In6AlGaSb8 (Amm2)

This crystal was built from In3GaSb4 (I-42m) by replacing 50% of the Ga by Al in an ordered pattern.

r2SCAN: meta-GGA DFT (VASP), gave the structure
HSE06: hybrid DFT (VASP), at the r2SCAN geometry
PBEsol: plane-wave DFT (VASP), relaxed for itself

Computing times, on virtual CPUs of a shared Intel Xeon server
Method | k-points | One run
r2SCAN (VASP) | 4×4×3 | not given
r2SCAN (GPAW) | 4×4×3 | 9.6 min on 8 CPUs
PBEsol (VASP) | 4×4×3 | not given
MS2 (VASP) | 4×4×3 | not given
M08-HX (VASP) | 2×2×2 | not given
HSE06 (VASP) | 2×2×2 | not given
One run is the wall time to compute the 16-atom cell from scratch, at fixed geometry with those k-points, plus any analysis of its bands, orbitals and charges, which differs between methods.

Spin-orbit coupling is left out of the properties listed below, though the crystal holds Sb.

{"space_group": "Amm2 (No. 38)", "abc_angstrom": [9.137, 9.131, 12.884], "angles": [90, 90, 90], "sites": [["Al", "2a", 0, 0, 0.4998], ["Ga", "2b", 0.5, 0, 0.0005], ["In", "2a", 0, 0, 0.9999], ["In", "2b", 0.5, 0, 0.4998], ["In", "8f", 0.2505, 0.2504, 0.25], ["Sb", "4c", 0.2396, 0, 0.6206], ["Sb", "4c", 0.2613, 0, 0.1208], ["Sb", "4d", 0, 0.2394, 0.3789], ["Sb", "4e", 0.5, 0.2615, 0.3797]]}

Al has 4 Sb at 2.68 to 2.69 Å; In has 4 Sb at 2.83 to 2.85 Å; Ga has 4 Sb at 2.68 Å.

Property | r2SCAN | HSE06 | PBEsol
Band gap (eV) | 0.23 | 0.51 | 0.00
Formation energy (eV/atom) | −0.239 | n/a | −0.080
Volume per atom (Å³) | 33.59 | n/a | 33.14

The r2SCAN gap is so narrow that the bands may be crossed or inverted. M08-HX typically makes a semiconductor's gap 2.1 eV too wide. The hybrid M08-HX in the program VASP disagrees on the band gap, giving 2.91 eV. rMGGAC in the program VASP has no result, as it failed a test of convergence.

At 0 K, the machine-learned potential SevenNet-l3i5+D3(BJ) finds no imaginary vibration in a supercell of 64 atoms.